Relaxed structures: RbKCu2H4

In RbKCu2H4, every K atom was replaced by Na, Ag, Cs or Tl. Each began in the structure of RbKCu2H4, and the atoms and the lattice relaxed within its symmetry.

RbKCu2H4 (F-43m), relaxed in HSE06 (VASP):
{"group": "F-43m", "cell": {"a": 7.754}, "sites": [["Cu", "4b", 0, 0, 0.5], ["Cu", "4c", 0.25, 0.25, 0.25], ["H", "16e", 0.1249, 0.1249, 0.3751], ["K", "4d", 0.25, 0.25, 0.75], ["Rb", "4a", 0, 0, 0]]}

RbKCu2H4 (F-43m), relaxed in PBEsol (VASP):
{"group": "F-43m", "cell": {"a": 7.633}, "sites": [["Cu", "4b", 0, 0, 0.5], ["Cu", "4d", 0.25, 0.25, 0.75], ["H", "16e", 0.1249, 0.1249, 0.6249], ["K", "4c", 0.25, 0.25, 0.25], ["Rb", "4a", 0, 0, 0]]}

RbKCu2H4 (F-43m), relaxed in r2SCAN (VASP):
{"group": "F-43m", "cell": {"a": 7.672}, "sites": [["Cu", "4b", 0, 0, 0.5], ["Cu", "4c", 0.25, 0.25, 0.25], ["H", "16e", 0.1249, 0.1249, 0.3751], ["K", "4d", 0.25, 0.25, 0.75], ["Rb", "4a", 0, 0, 0]]}

RbKCu2H4 (F-43m), relaxed in LDA (GPAW):
{"group": "F-43m", "cell": {"a": 7.507}, "sites": [["Cu", "4b", 0, 0, 0.5], ["Cu", "4d", 0.25, 0.25, 0.75], ["H", "16e", 0.1249, 0.1249, 0.6249], ["K", "4c", 0.25, 0.25, 0.25], ["Rb", "4a", 0, 0, 0]]}

RbKCu2H4 (F-43m), relaxed in r2SCAN-L (VASP):
{"group": "F-43m", "cell": {"a": 7.677}, "sites": [["Cu", "4b", 0, 0, 0.5], ["Cu", "4d", 0.25, 0.25, 0.75], ["H", "16e", 0.1249, 0.1249, 0.6249], ["K", "4c", 0.25, 0.25, 0.25], ["Rb", "4a", 0, 0, 0]]}

RbKCu2H4 (F-43m), relaxed in r2SCAN0 (VASP):
{"group": "F-43m", "cell": {"a": 7.686}, "sites": [["Cu", "4b", 0, 0, 0.5], ["Cu", "4c", 0.25, 0.25, 0.25], ["H", "16e", 0.1249, 0.1249, 0.3751], ["K", "4d", 0.25, 0.25, 0.75], ["Rb", "4a", 0, 0, 0]]}

RbNaCu2H4 (F-43m), unstable to distortion according to a learned potential, relaxed in PBEsol (VASP):
{"group": "F-43m", "cell": {"a": 7.518}, "sites": [["Cu", "4b", 0, 0, 0.5], ["Cu", "4c", 0.25, 0.25, 0.25], ["H", "16e", 0.1248, 0.1248, 0.3752], ["Na", "4d", 0.25, 0.25, 0.75], ["Rb", "4a", 0, 0, 0]]}

RbNaCu2H4 (F-43m), unstable to distortion according to a learned potential, relaxed in r2SCAN (VASP):
{"group": "F-43m", "cell": {"a": 7.543}, "sites": [["Cu", "4b", 0, 0, 0.5], ["Cu", "4d", 0.25, 0.25, 0.75], ["H", "16e", 0.1247, 0.1247, 0.6247], ["Na", "4c", 0.25, 0.25, 0.25], ["Rb", "4a", 0, 0, 0]]}

RbNaCu2H4 (F-43m), unstable to distortion according to a learned potential, relaxed in LDA (GPAW):
{"group": "F-43m", "cell": {"a": 7.411}, "sites": [["Cu", "4b", 0, 0, 0.5], ["Cu", "4d", 0.25, 0.25, 0.75], ["H", "16e", 0.1248, 0.1248, 0.6248], ["Na", "4c", 0.25, 0.25, 0.25], ["Rb", "4a", 0, 0, 0]]}

RbNaCu2H4 (F-43m), unstable to distortion according to a learned potential, relaxed in r2SCAN-L (VASP):
{"group": "F-43m", "cell": {"a": 7.543}, "sites": [["Cu", "4b", 0, 0, 0.5], ["Cu", "4d", 0.25, 0.25, 0.75], ["H", "16e", 0.1248, 0.1248, 0.6248], ["Na", "4c", 0.25, 0.25, 0.25], ["Rb", "4a", 0, 0, 0]]}

RbAgCu2H4 (F-43m), unstable to distortion according to a learned potential, relaxed in PBEsol (VASP):
{"group": "F-43m", "cell": {"a": 7.406}, "sites": [["Ag", "4d", 0.25, 0.25, 0.75], ["Cu", "4b", 0, 0, 0.5], ["Cu", "4c", 0.25, 0.25, 0.25], ["H", "16e", 0.1249, 0.1249, 0.3751], ["Rb", "4a", 0, 0, 0]]}

RbAgCu2H4 (F-43m), unstable to distortion according to a learned potential, relaxed in r2SCAN (VASP):
{"group": "F-43m", "cell": {"a": 7.46}, "sites": [["Ag", "4c", 0.25, 0.25, 0.25], ["Cu", "4b", 0, 0, 0.5], ["Cu", "4d", 0.25, 0.25, 0.75], ["H", "16e", 0.1248, 0.1248, 0.6248], ["Rb", "4a", 0, 0, 0]]}

RbAgCu2H4 (F-43m), unstable to distortion according to a learned potential, relaxed in LDA (GPAW):
{"group": "F-43m", "cell": {"a": 7.301}, "sites": [["Ag", "4c", 0.25, 0.25, 0.25], ["Cu", "4b", 0, 0, 0.5], ["Cu", "4d", 0.25, 0.25, 0.75], ["H", "16e", 0.1249, 0.1249, 0.6249], ["Rb", "4a", 0, 0, 0]]}

RbAgCu2H4 (F-43m), unstable to distortion according to a learned potential, relaxed in r2SCAN-L (VASP):
{"group": "F-43m", "cell": {"a": 7.48}, "sites": [["Ag", "4c", 0.25, 0.25, 0.25], ["Cu", "4b", 0, 0, 0.5], ["Cu", "4d", 0.25, 0.25, 0.75], ["H", "16e", 0.1249, 0.1249, 0.6249], ["Rb", "4a", 0, 0, 0]]}

CsRbCu2H4 (F-43m), relaxed in PBEsol (VASP):
{"group": "F-43m", "cell": {"a": 7.821}, "sites": [["Cs", "4d", 0.25, 0.25, 0.75], ["Cu", "4b", 0, 0, 0.5], ["Cu", "4c", 0.25, 0.25, 0.25], ["H", "16e", 0.1252, 0.1252, 0.3748], ["Rb", "4a", 0, 0, 0]]}

CsRbCu2H4 (F-43m), relaxed in r2SCAN (VASP):
{"group": "F-43m", "cell": {"a": 7.903}, "sites": [["Cs", "4c", 0.25, 0.25, 0.25], ["Cu", "4b", 0, 0, 0.5], ["Cu", "4d", 0.25, 0.25, 0.75], ["H", "16e", 0.1252, 0.1252, 0.6252], ["Rb", "4a", 0, 0, 0]]}

CsRbCu2H4 (F-43m), relaxed in LDA (GPAW):
{"group": "F-43m", "cell": {"a": 7.705}, "sites": [["Cs", "4d", 0.25, 0.25, 0.75], ["Cu", "4b", 0, 0, 0.5], ["Cu", "4c", 0.25, 0.25, 0.25], ["H", "16e", 0.1252, 0.1252, 0.3748], ["Rb", "4a", 0, 0, 0]]}

CsRbCu2H4 (F-43m), relaxed in r2SCAN-L (VASP):
{"group": "F-43m", "cell": {"a": 7.892}, "sites": [["Cs", "4c", 0.25, 0.25, 0.25], ["Cu", "4b", 0, 0, 0.5], ["Cu", "4d", 0.25, 0.25, 0.75], ["H", "16e", 0.1252, 0.1252, 0.6252], ["Rb", "4a", 0, 0, 0]]}

RbTlCu2H4 (F-43m), relaxed in PBEsol (VASP):
{"group": "F-43m", "cell": {"a": 7.602}, "sites": [["Cu", "4b", 0, 0, 0.5], ["Cu", "4c", 0.25, 0.25, 0.25], ["H", "16e", 0.1251, 0.1251, 0.3749], ["Rb", "4a", 0, 0, 0], ["Tl", "4d", 0.25, 0.25, 0.75]]}

RbTlCu2H4 (F-43m), relaxed in r2SCAN (VASP):
{"group": "F-43m", "cell": {"a": 7.67}, "sites": [["Cu", "4b", 0, 0, 0.5], ["Cu", "4d", 0.25, 0.25, 0.75], ["H", "16e", 0.1251, 0.1251, 0.6251], ["Rb", "4a", 0, 0, 0], ["Tl", "4c", 0.25, 0.25, 0.25]]}

RbTlCu2H4 (F-43m), relaxed in LDA (GPAW):
{"group": "F-43m", "cell": {"a": 7.493}, "sites": [["Cu", "4b", 0, 0, 0.5], ["Cu", "4c", 0.25, 0.25, 0.25], ["H", "16e", 0.1251, 0.1251, 0.3749], ["Rb", "4a", 0, 0, 0], ["Tl", "4d", 0.25, 0.25, 0.75]]}

RbTlCu2H4 (F-43m), relaxed in r2SCAN-L (VASP):
{"group": "F-43m", "cell": {"a": 7.69}, "sites": [["Cu", "4b", 0, 0, 0.5], ["Cu", "4c", 0.25, 0.25, 0.25], ["H", "16e", 0.1251, 0.1251, 0.3749], ["Rb", "4a", 0, 0, 0], ["Tl", "4d", 0.25, 0.25, 0.75]]}

RbTlCu2H4 (F-43m), relaxed in r2SCAN0 (VASP):
{"group": "F-43m", "cell": {"a": 7.667}, "sites": [["Cu", "4b", 0, 0, 0.5], ["Cu", "4d", 0.25, 0.25, 0.75], ["H", "16e", 0.125, 0.125, 0.625], ["Rb", "4a", 0, 0, 0], ["Tl", "4c", 0.25, 0.25, 0.25]]}

RbTlCu2H4 (F-43m), held on the lattice of RbKCu2H4, relaxed in HSE06 (VASP):
{"group": "F-43m", "cell": {"a": 7.753}, "sites": [["Cu", "4b", 0, 0, 0.5], ["Cu", "4d", 0.25, 0.25, 0.75], ["H", "16e", 0.125, 0.125, 0.625], ["Rb", "4a", 0, 0, 0], ["Tl", "4c", 0.25, 0.25, 0.25]]}

RbTlCu2H4 (F-43m), held on the lattice of RbKCu2H4, relaxed in PBEsol (VASP):
{"group": "F-43m", "cell": {"a": 7.633}, "sites": [["Cu", "4b", 0, 0, 0.5], ["Cu", "4d", 0.25, 0.25, 0.75], ["H", "16e", 0.1251, 0.1251, 0.6251], ["Rb", "4a", 0, 0, 0], ["Tl", "4c", 0.25, 0.25, 0.25]]}

RbTlCu2H4 (F-43m), held on the lattice of RbKCu2H4, relaxed in r2SCAN (VASP):
{"group": "F-43m", "cell": {"a": 7.672}, "sites": [["Cu", "4b", 0, 0, 0.5], ["Cu", "4c", 0.25, 0.25, 0.25], ["H", "16e", 0.1251, 0.1251, 0.3749], ["Rb", "4a", 0, 0, 0], ["Tl", "4d", 0.25, 0.25, 0.75]]}

RbTlCu2H4 (F-43m), held on the lattice of RbKCu2H4, relaxed in LDA (GPAW):
{"group": "F-43m", "cell": {"a": 7.507}, "sites": [["Cu", "4b", 0, 0, 0.5], ["Cu", "4c", 0.25, 0.25, 0.25], ["H", "16e", 0.1251, 0.1251, 0.3749], ["Rb", "4a", 0, 0, 0], ["Tl", "4d", 0.25, 0.25, 0.75]]}

RbTlCu2H4 (F-43m), held on the lattice of RbKCu2H4, relaxed in r2SCAN-L (VASP):
{"group": "F-43m", "cell": {"a": 7.675}, "sites": [["Cu", "4b", 0, 0, 0.5], ["Cu", "4d", 0.25, 0.25, 0.75], ["H", "16e", 0.1251, 0.1251, 0.6251], ["Rb", "4a", 0, 0, 0], ["Tl", "4c", 0.25, 0.25, 0.25]]}
